NiAsSe (Pmn21)

This crystal was built from NiBiSe (Pmn21) by replacing Bi by As.

Method
We optimised the atoms and lattice with plane-wave r2SCAN, keeping the symmetry. For comparison we relaxed it with the hybrid HSE06 and PBEsol.

Computing times, on virtual CPUs of a shared AMD EPYC server
Method | k-points | One run
r2SCAN | 10×8×6 | 1.7 min on 1 CPU
PBEsol | 10×8×6 | 69 s on 1 CPU
HSE06 | 8×7×5 | 87 s on 4 CPUs
PBEsol+DMFT (w2dynamics) | 10×8×6 | not given
One run is the wall time to compute the 6-atom cell from scratch, at fixed geometry with those k-points, plus any analysis of its bands, orbitals and charges, which differs between methods. DMFT's k-points and times are for primitive cells, which can have fewer atoms, and one run covers its bands and all the iterations of its loop.

The properties listed below are for a state with no moment on Ni. HSE06 tends to make a metal's bands too wide and its moments too large, so a GGA is often nearer to measurement. The density of states is a broadened average over interpolated bands, and can be 20% or more from the value at the Fermi level itself.

Structure
The crystal is orthorhombic (Pmn21). Its primitive cell in POSCAR format:
NiAsSe
1.0
3.6548 0 0
0 4.8386 0
0 0 5.8082
Ni Se As
2 2 2
Direct
0 0.2424 0.3628
0.5 0.7576 0.8628
0 0.4515 0.7381
0.5 0.5485 0.2381
0 0.0377 0.9912
0.5 0.9623 0.4912

Stability
At 0 K, r2SCAN finds no imaginary vibration at the zone centre.

Properties
Formation energy (eV/atom): r2SCAN gives −0.325, HSE06 gives −0.319, PBEsol gives −0.343
Volume per atom (Å³): r2SCAN gives 17.12, HSE06 gives 16.90, PBEsol gives 16.65
Bulk modulus (GPa): HSE06 gives 112, PBEsol gives 120
Density of states within 0.4 eV of E_F (states/eV per atom): r2SCAN gives 0.50, HSE06 gives 0.40, PBEsol gives 0.49
Shear modulus (GPa): HSE06 gives 49, PBEsol gives 53
Debye temperature from elasticity (K): HSE06 gives 343, PBEsol gives 357

It has no band gap in r2SCAN, and the states at the Fermi level are mainly Ni d and Se p. It has none in HSE06 either. The machine-learned potential SevenNet-0 disagrees on the shear modulus, giving 20 GPa. Dynamical mean-field theory (PBEsol+DMFT in w2dynamics; U = 8.5 eV and J = 0.93 eV on Ni d; a static U of 2 eV on As p and 3 eV on Se p) describes the paramagnet at 600 K. Such results depend on U and J, and some true Mott insulators stay metals. The paramagnet is a Fermi liquid. It has a mass enhancement of 1.2 and no large unscreened d moment.

Experiment
A sample of this composition has been made, with a cell that fits P213 (quoted by Garcia i Sobany, 2009).